Relaxed structures: Bi2Se3O10

In Bi2Se3O10, one Bi atom in 4 was replaced by P or As. All runs used one cell of 30 atoms, in which the atoms and the lattice relaxed.

Bi2Se3O10 (C2/c), relaxed in HSE12:
{"group": "C2/c", "cell": {"a": 16.159, "b": 7.705, "c": 8.1, "beta": 112.94}, "sites": [["Bi", "8f", 0.1771, 0.1629, 0.1512], ["O", "8f", 0.0217, 0.2237, 0.9294], ["O", "8f", 0.0903, 0.0121, 0.2968], ["O", "8f", 0.1313, 0.3743, 0.27], ["O", "8f", 0.1939, 0.2797, 0.6125], ["O", "8f", 0.2029, 0.3991, 0.0168], ["Se", "4e", 0, 0.1055, 0.75], ["Se", "8f", 0.1288, 0.429, 0.4705]]}

P substituting for Bi in Bi2Se3O10 (C2/c), 1 in 4, relaxed in HSE06 (doubtful: the result may have an error that comes from the set-up or the analysis):
30
Lattice="0.2459 7.5406 0.1216 -3.5174 0.0225 7.5307 8.4637 -3.5192 -0.2059" pbc="T T T"
Se 6.357 0.814 -0.037
O 7.942 -1.955 0.172
O 3.41 4.506 0.25
O 3.156 2.003 0.84
Bi 2.413 6.318 1.255
O 5.995 1.345 1.509
O 6.395 4.159 1.459
Se 7.603 -2.657 1.643
O 0.276 -0.28 2.163
O 1.501 4.562 2.207
Bi 4.669 2.739 2.509
O 3.717 -1.611 2.768
O -0.957 1.96 3.013
O 3.785 0.927 3.346
Se 0.634 4.419 3.66
Se 4.496 -0.542 3.804
O 6.291 2.376 4.214
O 1.58 2.966 4.231
O 1.304 5.548 4.65
O 4.511 3.946 5.188
O 3.637 -0.71 5.274
P 0.957 1.852 5.269
Se 5.93 3.203 5.602
O -0.256 2.845 5.798
O -1.616 0.186 6.172
Bi 2.61 -2.307 6.253
O 2.033 2.13 6.531
O -2.774 5.678 7.062
O 1.779 -0.446 7.312
Se -1.032 3.164 7.372

P substituting for Bi in Bi2Se3O10 (C2/c), 1 in 4, relaxed in PBEsol (doubtful: the result may have an error that comes from the set-up or the analysis):
30
Lattice="0.1325 7.4827 0.0793 -3.1353 0.0218 7.3745 7.9173 -3.6008 -0.03" pbc="T T T"
O 4.74 -0.578 0.011
Se 5.924 0.671 0.104
O 3.28 4.513 0.161
O 7.52 -1.964 0.283
O 2.801 2.024 0.906
Bi 2.303 -1.068 1.178
O 5.856 4.032 1.456
O 5.644 1.298 1.636
Se 7.165 -2.68 1.761
O 1.39 4.532 2.079
O 0.389 -0.199 2.221
Bi 4.209 2.7 2.649
O 3.656 -1.826 2.866
O -0.95 2.023 2.971
O 3.352 0.692 3.179
Se 0.54 4.328 3.549
Se 4.316 -0.586 3.843
O 1.644 2.91 4.151
O 5.863 2.041 4.292
O 1.152 5.503 4.563
P 0.978 1.745 5.148
O 4.323 3.908 5.144
O 3.495 -0.742 5.353
O -0.288 2.73 5.64
Se 5.627 2.986 5.664
O -1.119 -0.019 6.066
Bi 2.562 5.042 6.353
O 2.015 2.031 6.452
O -2.663 5.656 7.018
Se -0.953 3.231 7.256

P substituting for Bi in Bi2Se3O10 (C2/c), 1 in 4, relaxed in r2SCAN (doubtful: the result may have an error that comes from the set-up or the analysis):
30
Lattice="0.1912 7.5114 0.1188 -3.2338 0.0373 7.4461 7.9925 -3.5531 -0.1117" pbc="T T T"
O 4.854 -0.526 -0.041
Se 5.997 0.724 0.097
O 7.596 -2.021 0.211
O 3.302 4.511 0.174
O 2.857 2.026 0.866
Bi 2.242 -1.105 1.148
O 5.974 4.092 1.503
O 5.667 1.34 1.614
Se -0.762 0.884 1.819
O 1.452 4.565 2.145
O 0.369 -0.238 2.244
Bi 4.265 2.744 2.615
O 3.638 -1.721 2.845
O -0.914 2.029 2.946
O 3.416 0.802 3.26
Se 0.575 4.39 3.591
Se 4.317 -0.533 3.851
O 1.63 2.961 4.197
O 5.906 2.174 4.296
O 1.185 5.544 4.608
P 0.993 1.804 5.2
O 4.32 3.983 5.16
O 3.478 -0.71 5.34
Se 5.659 3.12 5.648
O -0.272 2.773 5.694
O -1.253 0.076 6.054
Bi 2.624 5.136 6.389
O 2.018 2.088 6.505
O -2.671 5.75 7.092
Se -0.981 3.233 7.281

P substituting for Bi in Bi2Se3O10 (C2/c), 1 in 4, relaxed in HSE12 (doubtful: the result may have an error that comes from the set-up or the analysis):
30
Lattice="0.241 7.5187 0.1281 -3.4851 0.0305 7.5068 8.4039 -3.5129 -0.2006" pbc="T T T"
Se 6.306 0.808 -0.025
O 7.888 -1.963 0.174
O 3.39 4.495 0.24
O 3.122 2.004 0.836
Bi 2.419 6.31 1.259
O 5.933 1.345 1.51
O 6.354 4.141 1.493
Se 7.562 -2.651 1.646
O 0.295 -0.272 2.161
O 1.509 4.556 2.204
Bi 4.614 2.732 2.516
O 3.706 -1.614 2.771
O -0.928 1.969 2.997
O 3.74 0.912 3.333
Se 0.636 4.406 3.646
Se 4.467 -0.537 3.805
O 6.226 2.352 4.22
O 1.579 2.967 4.221
O 1.297 5.531 4.639
O 4.475 3.944 5.19
O 3.61 -0.711 5.266
P 0.955 1.849 5.251
Se 5.888 3.196 5.596
O -0.251 2.84 5.782
O -1.585 0.19 6.126
Bi 2.822 5.219 6.369
O 2.027 2.119 6.511
O -2.753 5.686 7.061
O 1.763 -0.439 7.3
Se -1.025 3.17 7.343

As substituting for Bi in Bi2Se3O10 (C2/c), 1 in 4, relaxed in HSE06 (doubtful: the result may have an error that comes from the set-up or the analysis):
30
Lattice="0.1433 7.6415 0.0987 -3.3386 0.0388 7.4749 8.2165 -3.6714 -0.128" pbc="T T T"
Se 6.083 0.717 0.042
O 3.321 4.56 0.189
O 7.722 -2.023 0.318
O 2.931 2.072 0.846
Bi 2.268 -1.229 1.105
O 6.158 4.04 1.506
O 5.645 1.223 1.586
Se -0.785 0.846 1.865
O 1.449 4.668 2.143
O 0.407 -0.237 2.164
Bi 4.385 2.698 2.56
O 3.723 -1.647 2.809
O -0.918 1.867 3.109
O 3.508 0.872 3.414
Se 0.603 4.453 3.599
Se 4.405 -0.515 3.846
O 1.581 3.043 4.12
O 6.058 2.277 4.233
O 1.244 5.582 4.624
As 0.816 1.708 5.102
O 4.407 3.984 5.211
O 3.625 -0.797 5.34
Se 5.778 3.155 5.605
O -0.402 2.885 5.74
O -1.34 0.124 6.07
Bi 2.705 5.235 6.378
O 2.012 1.996 6.517
O -2.699 5.836 7.023
O 1.679 -0.543 7.294
Se -1.051 3.281 7.328

As substituting for Bi in Bi2Se3O10 (C2/c), 1 in 4, relaxed in PBEsol (doubtful: the result may have an error that comes from the set-up or the analysis):
30
Lattice="0.0533 7.5321 0.0467 -3.1135 0.0235 7.3505 7.9191 -3.7101 -0.0053" pbc="T T T"
Se 5.839 0.62 0.121
O 3.242 4.495 0.145
O 7.495 -2.001 0.417
O 2.719 2.006 0.879
Bi 2.358 -1.131 1.118
O 5.805 3.921 1.454
O 5.413 1.141 1.675
Se -0.739 0.865 1.831
O 1.352 4.579 2.024
O 0.431 -0.243 2.193
Bi 4.086 2.674 2.638
O 3.704 -1.762 2.85
O -0.924 1.855 3.129
O 3.236 0.748 3.397
Se 0.525 4.346 3.509
Se 4.318 -0.534 3.87
O 1.619 2.964 4.032
O 5.896 2.079 4.185
O 1.147 5.512 4.543
As 0.815 1.571 4.974
O 4.298 3.859 5.121
O 3.616 -0.854 5.409
O -0.427 2.787 5.598
Se -2.285 6.674 5.586
O -1.053 0.048 6.017
Bi 2.518 4.999 6.323
O 1.994 1.896 6.439
O -2.603 5.704 6.897
Se -1.02 3.234 7.222
O 1.589 -0.662 7.286

As substituting for Bi in Bi2Se3O10 (C2/c), 1 in 4, relaxed in r2SCAN (doubtful: the result may have an error that comes from the set-up or the analysis):
30
Lattice="0.1052 7.5386 0.0753 -3.2087 0.0301 7.4298 7.9887 -3.6588 -0.082" pbc="T T T"
Se 5.917 0.654 0.118
O 3.258 4.501 0.147
O 7.556 -2.037 0.333
O 2.785 2.015 0.843
Bi 2.311 -1.142 1.113
O 5.911 3.947 1.461
O 5.464 1.181 1.649
Se -0.761 0.837 1.845
O 1.406 4.594 2.081
O 0.408 -0.263 2.206
Bi 4.161 2.706 2.605
O 3.69 -1.699 2.843
O -0.934 1.865 3.091
O 3.315 0.811 3.411
Se 0.55 4.38 3.538
Se 4.315 -0.513 3.884
O 1.609 2.989 4.082
O 5.918 2.178 4.211
O 1.16 5.531 4.573
As 0.854 1.622 5.053
O 4.305 3.935 5.143
O 3.547 -0.81 5.387
Se 5.648 3.064 5.591
O -0.394 2.809 5.663
O -1.181 0.101 6.054
Bi 2.555 5.063 6.352
O 2.011 1.943 6.5
O -2.656 5.761 6.98
O 1.591 -0.602 7.328
Se -1.042 3.229 7.257

As substituting for Bi in Bi2Se3O10 (C2/c), 1 in 4, relaxed in HSE12 (doubtful: the result may have an error that comes from the set-up or the analysis):
30
Lattice="0.14 7.6029 0.099 -3.3355 0.0404 7.4585 8.2029 -3.6561 -0.1313" pbc="T T T"
Se 6.068 0.712 0.045
O 3.31 4.535 0.188
O 7.703 -2.02 0.315
O 2.923 2.057 0.838
Bi 2.272 -1.219 1.104
O 6.147 4.012 1.514
O 5.614 1.214 1.579
Se -0.783 0.839 1.863
O 1.453 4.646 2.139
O 0.405 -0.241 2.154
Bi 4.366 2.69 2.552
O 3.718 -1.64 2.804
O -0.908 1.861 3.101
O 3.502 0.867 3.411
Se 0.603 4.43 3.585
Se 4.393 -0.514 3.843
O 1.573 3.027 4.109
O 6.039 2.269 4.22
O 1.24 5.554 4.609
As 0.815 1.695 5.09
O 4.393 3.963 5.202
O 3.609 -0.799 5.326
Se 5.765 3.143 5.587
O -0.392 2.872 5.729
O -1.344 0.141 6.044
Bi 2.686 5.201 6.36
O 2.006 1.982 6.499
O -2.687 5.813 7.005
O 1.675 -0.543 7.274
Se -1.053 3.262 7.304
